Relaxed structures: V2PdCu

In V2PdCu, every Cu atom was replaced by Li, Ag or Au. Each began in the structure of V2PdCu, and the atoms and the lattice relaxed within its symmetry.

V2PdCu (P4/mmm), relaxed in LDA (GPAW):
{"group": "P4/mmm", "cell": {"a": 3.577, "c": 3.911}, "sites": [["Cu", "1c", 0.5, 0.5, 0], ["Pd", "1a", 0, 0, 0], ["V", "2e", 0, 0.5, 0.5]]}

V2PdCu (P4/mmm), relaxed in r2SCAN+SOC (our DFT code):
{"group": "P4/mmm", "cell": {"a": 3.63, "c": 3.973}, "sites": [["Cu", "1c", 0.5, 0.5, 0], ["Pd", "1a", 0, 0, 0], ["V", "2e", 0, 0.5, 0.5]]}

V2PdCu (P4/mmm), relaxed in MS1 (VASP):
{"group": "P4/mmm", "cell": {"a": 3.641, "c": 3.935}, "sites": [["Cu", "1c", 0.5, 0.5, 0], ["Pd", "1a", 0, 0, 0], ["V", "2e", 0, 0.5, 0.5]]}

V2PdCu (P4/mmm), relaxed in HSEsol (our DFT code):
{"group": "P4/mmm", "cell": {"a": 3.59, "c": 3.937}, "sites": [["Cu", "1c", 0.5, 0.5, 0], ["Pd", "1a", 0, 0, 0], ["V", "2e", 0, 0.5, 0.5]]}

V2PdLi (P4/mmm), unstable to distortion according to a learned potential, relaxed in PBEsol (our DFT code):
{"group": "P4/mmm", "cell": {"a": 3.435, "c": 4.36}, "sites": [["Li", "1c", 0.5, 0.5, 0], ["Pd", "1a", 0, 0, 0], ["V", "2e", 0, 0.5, 0.5]]}

V2PdLi (P4/mmm), unstable to distortion according to a learned potential, relaxed in LDA (GPAW):
{"group": "P4/mmm", "cell": {"a": 3.404, "c": 4.317}, "sites": [["Li", "1c", 0.5, 0.5, 0], ["Pd", "1a", 0, 0, 0], ["V", "2e", 0, 0.5, 0.5]]}

V2PdLi (P4/mmm), unstable to distortion according to a learned potential, relaxed in r2SCAN+SOC (our DFT code):
{"group": "P4/mmm", "cell": {"a": 3.444, "c": 4.43}, "sites": [["Li", "1c", 0.5, 0.5, 0], ["Pd", "1a", 0, 0, 0], ["V", "2e", 0, 0.5, 0.5]]}

V2PdLi (P4/mmm), unstable to distortion according to a learned potential, relaxed in MS1 (VASP):
{"group": "P4/mmm", "cell": {"a": 3.492, "c": 4.312}, "sites": [["Li", "1c", 0.5, 0.5, 0], ["Pd", "1a", 0, 0, 0], ["V", "2e", 0, 0.5, 0.5]]}

V2PdLi (P4/mmm), unstable to distortion according to a learned potential, relaxed in HSE06 (our DFT code):
{"group": "P4/mmm", "cell": {"a": 3.412, "c": 4.471}, "sites": [["Li", "1c", 0.5, 0.5, 0], ["Pd", "1a", 0, 0, 0], ["V", "2e", 0, 0.5, 0.5]]}

V2PdLi (P4/mmm), unstable to distortion according to a learned potential, relaxed in HSEsol (our DFT code):
{"group": "P4/mmm", "cell": {"a": 3.38, "c": 4.429}, "sites": [["Li", "1c", 0.5, 0.5, 0], ["Pd", "1a", 0, 0, 0], ["V", "2e", 0, 0.5, 0.5]]}

V2PdAg (P4/mmm), relaxed in PBEsol (our DFT code):
{"group": "P4/mmm", "cell": {"a": 3.743, "c": 4.038}, "sites": [["Ag", "1c", 0.5, 0.5, 0], ["Pd", "1a", 0, 0, 0], ["V", "2e", 0, 0.5, 0.5]]}

V2PdAg (P4/mmm), relaxed in LDA (GPAW):
{"group": "P4/mmm", "cell": {"a": 3.708, "c": 4.0}, "sites": [["Ag", "1c", 0.5, 0.5, 0], ["Pd", "1a", 0, 0, 0], ["V", "2e", 0, 0.5, 0.5]]}

V2PdAg (P4/mmm), relaxed in r2SCAN+SOC (our DFT code):
{"group": "P4/mmm", "cell": {"a": 3.763, "c": 4.079}, "sites": [["Ag", "1c", 0.5, 0.5, 0], ["Pd", "1a", 0, 0, 0], ["V", "2e", 0, 0.5, 0.5]]}

V2PdAg (P4/mmm), relaxed in MS1 (VASP):
{"group": "P4/mmm", "cell": {"a": 3.76, "c": 4.057}, "sites": [["Ag", "1c", 0.5, 0.5, 0], ["Pd", "1a", 0, 0, 0], ["V", "2e", 0, 0.5, 0.5]]}

V2PdAg (P4/mmm), relaxed in HSE06 (our DFT code):
{"group": "P4/mmm", "cell": {"a": 3.754, "c": 4.077}, "sites": [["Ag", "1c", 0.5, 0.5, 0], ["Pd", "1a", 0, 0, 0], ["V", "2e", 0, 0.5, 0.5]]}

V2PdAg (P4/mmm), relaxed in HSEsol (our DFT code):
{"group": "P4/mmm", "cell": {"a": 3.719, "c": 4.033}, "sites": [["Ag", "1c", 0.5, 0.5, 0], ["Pd", "1a", 0, 0, 0], ["V", "2e", 0, 0.5, 0.5]]}

V2PdAu (P4/mmm), relaxed in PBEsol (our DFT code):
{"group": "P4/mmm", "cell": {"a": 3.764, "c": 4.006}, "sites": [["Au", "1c", 0.5, 0.5, 0], ["Pd", "1a", 0, 0, 0], ["V", "2e", 0, 0.5, 0.5]]}

V2PdAu (P4/mmm), relaxed in LDA (GPAW):
{"group": "P4/mmm", "cell": {"a": 3.743, "c": 3.973}, "sites": [["Au", "1c", 0.5, 0.5, 0], ["Pd", "1a", 0, 0, 0], ["V", "2e", 0, 0.5, 0.5]]}

V2PdAu (P4/mmm), relaxed in r2SCAN+SOC (our DFT code):
{"group": "P4/mmm", "cell": {"a": 3.785, "c": 4.028}, "sites": [["Au", "1c", 0.5, 0.5, 0], ["Pd", "1a", 0, 0, 0], ["V", "2e", 0, 0.5, 0.5]]}

V2PdAu (P4/mmm), relaxed in MS1 (VASP):
{"group": "P4/mmm", "cell": {"a": 3.766, "c": 4.026}, "sites": [["Au", "1c", 0.5, 0.5, 0], ["Pd", "1a", 0, 0, 0], ["V", "2e", 0, 0.5, 0.5]]}

V2PdAu (P4/mmm), relaxed in HSE06 (our DFT code):
{"group": "P4/mmm", "cell": {"a": 3.771, "c": 4.035}, "sites": [["Au", "1c", 0.5, 0.5, 0], ["Pd", "1a", 0, 0, 0], ["V", "2e", 0, 0.5, 0.5]]}

V2PdAu (P4/mmm), relaxed in HSEsol (our DFT code):
{"group": "P4/mmm", "cell": {"a": 3.738, "c": 4.0}, "sites": [["Au", "1c", 0.5, 0.5, 0], ["Pd", "1a", 0, 0, 0], ["V", "2e", 0, 0.5, 0.5]]}

V2PdAu (P4/mmm), held on the lattice of V2PdCu, relaxed in r2SCAN (our DFT code):
{"group": "P4/mmm", "cell": {"a": 3.631, "c": 3.971}, "sites": [["Au", "1c", 0.5, 0.5, 0], ["Pd", "1a", 0, 0, 0], ["V", "2e", 0, 0.5, 0.5]]}

V2PdAu (P4/mmm), held on the lattice of V2PdCu, relaxed in PBEsol (our DFT code):
{"group": "P4/mmm", "cell": {"a": 3.612, "c": 3.943}, "sites": [["Au", "1c", 0.5, 0.5, 0], ["Pd", "1a", 0, 0, 0], ["V", "2e", 0, 0.5, 0.5]]}

V2PdAu (P4/mmm), held on the lattice of V2PdCu, relaxed in LDA (GPAW):
{"group": "P4/mmm", "cell": {"a": 3.577, "c": 3.911}, "sites": [["Au", "1c", 0.5, 0.5, 0], ["Pd", "1a", 0, 0, 0], ["V", "2e", 0, 0.5, 0.5]]}

V2PdAu (P4/mmm), held on the lattice of V2PdCu, relaxed in r2SCAN+SOC (our DFT code):
{"group": "P4/mmm", "cell": {"a": 3.63, "c": 3.973}, "sites": [["Au", "1c", 0.5, 0.5, 0], ["Pd", "1a", 0, 0, 0], ["V", "2e", 0, 0.5, 0.5]]}

V2PdAu (P4/mmm), held on the lattice of V2PdCu, relaxed in MS1 (VASP):
{"group": "P4/mmm", "cell": {"a": 3.641, "c": 3.935}, "sites": [["Au", "1c", 0.5, 0.5, 0], ["Pd", "1a", 0, 0, 0], ["V", "2e", 0, 0.5, 0.5]]}

V2PdAu (P4/mmm), held on the lattice of V2PdCu, relaxed in HSE06 (our DFT code):
{"group": "P4/mmm", "cell": {"a": 3.624, "c": 3.977}, "sites": [["Au", "1c", 0.5, 0.5, 0], ["Pd", "1a", 0, 0, 0], ["V", "2e", 0, 0.5, 0.5]]}

V2PdAu (P4/mmm), held on the lattice of V2PdCu, relaxed in HSEsol (our DFT code):
{"group": "P4/mmm", "cell": {"a": 3.59, "c": 3.937}, "sites": [["Au", "1c", 0.5, 0.5, 0], ["Pd", "1a", 0, 0, 0], ["V", "2e", 0, 0.5, 0.5]]}
